Relaxed structures: Ga2AlN3

Biaxial strain was applied to Ga2AlN3 in the (100) plane. Positive strain is tensile. Indices refer to the conventional cell of the ordered crystal (Cm). On the hexagonal axes of the simpler crystal in which Al and Ga aren't told apart, (100) is of the type {10-12}. The atoms and the rest of the lattice relaxed, so that the only stress is the imposed one.

Ga2AlN3 (Cm), +1.5% biaxial strain in the (100) plane, relaxed in PBEsol (VASP):
{"group": "Cm", "cell": {"a": 11.519, "b": 3.205, "c": 7.606, "beta": 105.6}, "sites": [["Al", "2a", 0.2789, 0, 0.0551], ["Al", "2a", 0.4447, 0.5, 0.3861], ["Ga", "2a", 0.0556, 0.5, 0.1115], ["Ga", "2a", 0.1111, 0.5, 0.7208], ["Ga", "2a", 0.2236, 0, 0.4422], ["Ga", "2a", 0.3879, 0.5, 0.777], ["N", "2a", 0.0951, 0, 0.567], ["N", "2a", 0.1543, 0, 0.1777], ["N", "2a", 0.2642, 0.5, 0.9116], ["N", "2a", 0.3218, 0.5, 0.5119], ["N", "2a", 0.4282, 0, 0.2411], ["N", "2a", 0.4845, 0, 0.8481]]}

Ga2AlN3 (Cm), +3% biaxial strain in the (100) plane, relaxed in PBEsol (VASP):
{"group": "Cm", "cell": {"a": 11.426, "b": 3.253, "c": 7.719, "beta": 106.15}, "sites": [["Al", "2a", 0.2788, 0, 0.0548], ["Al", "2a", 0.4447, 0.5, 0.3857], ["Ga", "2a", 0.0554, 0.5, 0.1107], ["Ga", "2a", 0.1108, 0.5, 0.72], ["Ga", "2a", 0.2236, 0, 0.4415], ["Ga", "2a", 0.3876, 0.5, 0.7763], ["N", "2a", 0.096, 0, 0.5687], ["N", "2a", 0.1538, 0, 0.1774], ["N", "2a", 0.2649, 0.5, 0.9133], ["N", "2a", 0.3214, 0.5, 0.5114], ["N", "2a", 0.429, 0, 0.2427], ["N", "2a", 0.484, 0, 0.8474]]}

Ga2AlN3 (Cm), +4.5% biaxial strain in the (100) plane, relaxed in PBEsol (VASP):
{"group": "Cm", "cell": {"a": 11.338, "b": 3.3, "c": 7.831, "beta": 106.74}, "sites": [["Al", "2a", 0.2786, 0, 0.0546], ["Al", "2a", 0.4446, 0.5, 0.3854], ["Ga", "2a", 0.0553, 0.5, 0.11], ["Ga", "2a", 0.1106, 0.5, 0.7195], ["Ga", "2a", 0.2235, 0, 0.441], ["Ga", "2a", 0.3874, 0.5, 0.7758], ["N", "2a", 0.0969, 0, 0.5703], ["N", "2a", 0.1533, 0, 0.1769], ["N", "2a", 0.2656, 0.5, 0.9149], ["N", "2a", 0.3211, 0.5, 0.5109], ["N", "2a", 0.4298, 0, 0.2441], ["N", "2a", 0.4833, 0, 0.8467]]}

Ga2AlN3 (Cm), +4.5% biaxial strain in the (100) plane, other dimensions held, relaxed in PBEsol (VASP):
{"group": "Cm", "cell": {"a": 11.656, "b": 3.3, "c": 7.831, "beta": 105.73}, "sites": [["Al", "2a", 0.2789, 0, 0.0552], ["Al", "2a", 0.4447, 0.5, 0.3862], ["Ga", "2a", 0.0556, 0.5, 0.1108], ["Ga", "2a", 0.1112, 0.5, 0.7205], ["Ga", "2a", 0.2236, 0, 0.4418], ["Ga", "2a", 0.388, 0.5, 0.7766], ["N", "2a", 0.0953, 0, 0.5677], ["N", "2a", 0.154, 0, 0.1777], ["N", "2a", 0.2645, 0.5, 0.9123], ["N", "2a", 0.3215, 0.5, 0.5117], ["N", "2a", 0.4284, 0, 0.2417], ["N", "2a", 0.4842, 0, 0.8477]]}
